Relaxed structures: Fe2Pt5Ni3

Films of Fe2Pt5Ni3 were cut with (110) or (101) faces. Each has the bulk's composition, and bare surfaces. Indices refer to the conventional cell of the ordered crystal (P4/mmm). On the tetragonal axes of the simpler crystal in which Fe and Ni aren't told apart, (110) is of the type {110} and (101) is of the type {501}. The in-plane lattice was held at the bulk's, and all atoms relaxed.

Fe2Pt5Ni3 (P4/mmm), spin-polarized, relaxed in PBEsol:
{"group": "P4/mmm", "cell": {"a": 2.682, "c": 18.186}, "sites": [["Fe", "2h", 0.5, 0.5, 0.2992], ["Ni", "1d", 0.5, 0.5, 0.5], ["Ni", "2h", 0.5, 0.5, 0.0978], ["Pt", "1a", 0, 0, 0], ["Pt", "2g", 0, 0, 0.1982], ["Pt", "2g", 0, 0, 0.3998]]}

The (110) surface of Fe2Pt5Ni3 (P4/mmm), 7.6 Å film, spin-polarized, relaxed in r2SCAN:
40
Lattice="18.243 0 0 0 3.8391 0 0 0 18.6862" pbc="T T F"
Fe 5.466 0 6.364
Fe 12.777 0 6.364
Pt 0 1.92 6.529
Pt 3.688 1.92 6.49
Pt 7.29 1.92 6.497
Pt 10.953 1.92 6.497
Pt 14.555 1.92 6.49
Ni 1.814 0 6.601
Ni 9.121 0 6.558
Ni 16.429 0 6.601
Ni 1.819 1.92 8.333
Ni 9.121 1.92 8.34
Ni 16.424 1.92 8.333
Pt 0 0 8.39
Pt 3.657 0 8.391
Pt 7.308 0 8.376
Pt 10.935 0 8.376
Pt 14.586 0 8.391
Fe 5.479 1.92 8.38
Fe 12.764 1.92 8.38
Fe 5.479 0 10.306
Ni 9.121 0 10.346
Fe 12.764 0 10.306
Pt 0 1.92 10.297
Pt 3.657 1.92 10.296
Pt 7.308 1.92 10.311
Pt 10.935 1.92 10.311
Pt 14.586 1.92 10.296
Ni 1.819 0 10.353
Ni 16.424 0 10.353
Ni 1.814 1.92 12.086
Ni 9.121 1.92 12.129
Ni 16.429 1.92 12.086
Pt 0 0 12.157
Pt 3.688 0 12.196
Pt 7.29 0 12.19
Pt 10.953 0 12.19
Pt 14.555 0 12.196
Fe 5.466 1.92 12.322
Fe 12.777 1.92 12.322

The (110) surface of Fe2Pt5Ni3 (P4/mmm), 7.6 Å film, spin-polarized, relaxed in PBEsol:
40
Lattice="18.184 0 0 0 3.792 0 0 0 18.6862" pbc="T T F"
Fe 5.444 0 6.537
Fe 12.74 0 6.537
Pt 0 1.896 6.537
Pt 3.586 1.896 6.532
Pt 7.298 1.896 6.535
Pt 10.886 1.896 6.535
Pt 14.598 1.896 6.532
Ni 1.779 0 6.611
Ni 9.092 0 6.619
Ni 16.405 0 6.611
Pt 0 0 8.409
Pt 3.633 0 8.397
Pt 7.253 0 8.399
Pt 10.931 0 8.399
Pt 14.551 0 8.397
Ni 1.794 1.896 8.387
Fe 5.438 1.896 8.362
Ni 9.092 1.896 8.396
Fe 12.746 1.896 8.362
Ni 16.391 1.896 8.387
Ni 1.794 0 10.299
Fe 5.438 0 10.324
Ni 9.092 0 10.291
Fe 12.746 0 10.324
Ni 16.391 0 10.299
Pt 0 1.896 10.278
Pt 3.633 1.896 10.289
Pt 7.253 1.896 10.287
Pt 10.931 1.896 10.287
Pt 14.551 1.896 10.289
Pt 0 0 12.15
Ni 1.779 1.896 12.075
Fe 5.444 1.896 12.149
Ni 9.092 1.896 12.067
Fe 12.74 1.896 12.149
Ni 16.405 1.896 12.075
Pt 3.586 0 12.154
Pt 7.298 0 12.151
Pt 10.886 0 12.151
Pt 14.598 0 12.154

The (101) surface of Fe2Pt5Ni3 (P4/mmm), 10.6 Å film, spin-polarized, relaxed in r2SCAN:
40
Lattice="18.4439 0 0 0 2.7146 0 0 0 23.0886" pbc="T T F"
Pt 10.854 0 6.568
Ni 1.452 1.357 6.654
Pt 14.519 0 7.103
Fe 5.217 1.357 7.176
Pt 17.962 0 7.519
Ni 8.923 1.357 7.579
Pt 3.202 0 7.913
Fe 12.518 1.357 8.011
Pt 6.943 0 8.486
Ni 16.034 1.357 8.644
Ni 1.121 1.357 9.059
Pt 10.529 0 9.225
Fe 4.838 1.357 9.578
Pt 14.031 0 9.763
Pt 17.555 0 10.214
Ni 8.459 1.357 10.189
Pt 2.756 0 10.638
Fe 12.068 1.357 10.876
Pt 6.461 0 11.226
Ni 15.677 1.357 11.362
Ni 0.804 1.357 11.726
Pt 10.021 0 11.863
Fe 4.414 1.357 12.213
Pt 13.726 0 12.45
Pt 17.371 0 12.874
Ni 8.022 1.357 12.899
Pt 2.451 0 13.326
Fe 11.643 1.357 13.51
Pt 5.953 0 13.863
Ni 15.361 1.357 14.029
Ni 0.448 1.357 14.444
Pt 9.539 0 14.602
Fe 3.964 1.357 15.078
Pt 13.28 0 15.175
Ni 7.559 1.357 15.51
Pt 16.963 0 15.57
Fe 11.264 1.357 15.913
Pt 1.963 0 15.986
Ni 15.03 1.357 16.435
Pt 5.628 0 16.521

The (101) surface of Fe2Pt5Ni3 (P4/mmm), 10.6 Å film, spin-polarized, relaxed in PBEsol:
40
Lattice="18.3807 0 0 0 2.6814 0 0 0 23.0886" pbc="T T F"
Ni 1.346 1.341 6.604
Pt 11.159 0 6.882
Pt 13.989 0 6.928
Fe 5.242 1.341 7.167
Pt 17.749 0 7.367
Ni 9.106 1.341 7.737
Pt 3.158 0 7.751
Ni 15.708 1.341 8.222
Pt 7.021 0 8.423
Fe 12.635 1.341 8.578
Ni 0.944 1.341 8.94
Pt 10.566 0 9.457
Fe 4.778 1.341 9.487
Pt 17.187 0 10.004
Pt 14.321 0 10.052
Ni 8.463 1.341 10.273
Pt 2.664 0 10.411
Fe 12.194 1.341 11.045
Pt 6.376 0 11.073
Ni 0.572 1.341 11.356
Ni 15.854 1.341 11.733
Pt 10.05 0 12.015
Fe 4.231 1.341 12.044
Pt 13.761 0 12.677
Ni 7.963 1.341 12.816
Pt 2.104 0 13.036
Pt 17.619 0 13.084
Pt 5.859 0 13.631
Fe 11.648 1.341 13.601
Ni 15.481 1.341 14.149
Fe 3.79 1.341 14.511
Pt 9.405 0 14.666
Ni 0.717 1.341 14.866
Pt 13.267 0 15.338
Ni 7.319 1.341 15.351
Pt 17.057 0 15.722
Fe 11.183 1.341 15.921
Pt 2.436 0 16.16
Pt 5.266 0 16.206
Ni 15.079 1.341 16.485
